Computed properties of K3AgO2 (Ibam)

K3AgO2 was derived from Na3AgO2 (Ibam) by replacing Na by K.

The DFT code relaxed the cell in r2SCAN, with the DFT code's soft PAW datasets, plane waves to 500 eV, Gaussian smearing of 0.02 eV. That geometry also served for the hybrid HSE06 and the hybrid HISS+SOC. A copy was also relaxed with PBEsol.

Computing times, on virtual CPUs of a shared AMD EPYC server
Method | k-points | One run
r2SCAN | 7×7×7 | 2.2 min on 1 CPU
PBEsol | 7×7×7 | 74 s on 1 CPU
r2SCAN+D3(BJ) | 7×7×7 | 72 s on 1 CPU
HSE06 | 4×4×4 | 77 s on 2 CPUs
HISS+SOC | 4×4×4 | 5.7 min on 8 CPUs
One run is the wall time to compute the 12-atom cell from scratch, at fixed geometry with those k-points, plus any analysis of its bands, orbitals and charges, which differs between methods.

HISS is a doubly range-separated hybrid on PBE, with exact exchange only at middle range.

{"space_group": "Ibam (No. 72)", "abc_angstrom": [6.033, 11.895, 6.808], "angles": [90, 90, 90], "sites": [["O", "8j", 0.2449, 0.3759, 0], ["K", "4a", 0, 0, 0.25], ["K", "8g", 0, 0.2621, 0.25], ["Ag", "4d", 0, 0.5, 0]]}

Property | Method and value
Band gap (eV) | r2SCAN gives 2.24, HSE06 gives 3.11, PBEsol gives 1.87, HISS+SOC gives 3.65
Formation energy (eV/atom) | r2SCAN gives −1.050, PBEsol gives −0.951
Volume per atom (Å³) | r2SCAN gives 20.35, PBEsol gives 20.06
Mean static permittivity | r2SCAN gives 7.6, PBEsol gives 8.5
Bulk modulus (GPa) | PBEsol gives 33
Harmonic-mean electron mass (m_e) | r2SCAN gives 0.741, PBEsol gives 0.753
Mean electronic permittivity | r2SCAN gives 3.41, PBEsol gives 3.69
Shear modulus (GPa) | PBEsol gives 9
Debye temperature from elasticity (K) | PBEsol gives 201

In r2SCAN the gap is direct; the valence edge is mainly O p. The machine-learned potential MACE-MPA-0 disagrees on the volume per atom, giving 21.83 Å³.

At 0 K, r2SCAN finds no imaginary vibration at the zone centre, though the machine-learned potential MACE-MPA-0 finds it unstable against strain.